Relaxed structures: Mn3NiAl4

The Mn and Ni atoms of Mn3NiAl4 were arranged in different patterns on the sites that they share. All patterns used one cell of 16 atoms with 8 of these sites, and the atoms and the lattice relaxed.

Mn3NiAl4 (Pmmm), spin-polarized, relaxed in r2SCAN (VASP):
{"group": "Pmmm", "cell": {"a": 3.069, "b": 4.15, "c": 8.336}, "sites": [["Al", "1f", 0.5, 0.5, 0], ["Al", "1h", 0.5, 0.5, 0.5], ["Al", "2s", 0.5, 0, 0.2641], ["Mn", "1a", 0, 0, 0], ["Mn", "2r", 0, 0.5, 0.2482], ["Ni", "1c", 0, 0, 0.5]]}

Mn3NiAl4 (Fmmm), spin-polarized, relaxed in PBEsol (VASP):
{"group": "Fmmm", "cell": {"a": 6.334, "b": 7.895, "c": 15.764}, "sites": [["Al", "8d", 0.25, 0, 0.25], ["Al", "8g", 0.2277, 0, 0], ["Al", "16j", 0.25, 0.25, 0.1255], ["Mn", "8c", 0, 0.25, 0.25], ["Mn", "8h", 0, 0.2311, 0.5], ["Mn", "8i", 0, 0, 0.3778], ["Ni", "8i", 0, 0, 0.1259]]}

Mn3NiAl4 (C2/m), spin-polarized, relaxed in PBEsol (VASP):
{"group": "C2/m", "cell": {"a": 8.034, "b": 6.068, "c": 8.895, "beta": 115.62}, "sites": [["Al", "8j", 0.0635, 0.2395, 0.8746], ["Al", "8j", 0.1911, 0.2661, 0.6261], ["Mn", "4i", 0.0517, 0, 0.3827], ["Mn", "4i", 0.0684, 0.5, 0.3686], ["Mn", "4i", 0.178, 0.5, 0.1252], ["Ni", "4i", 0.1917, 0, 0.1218]]}
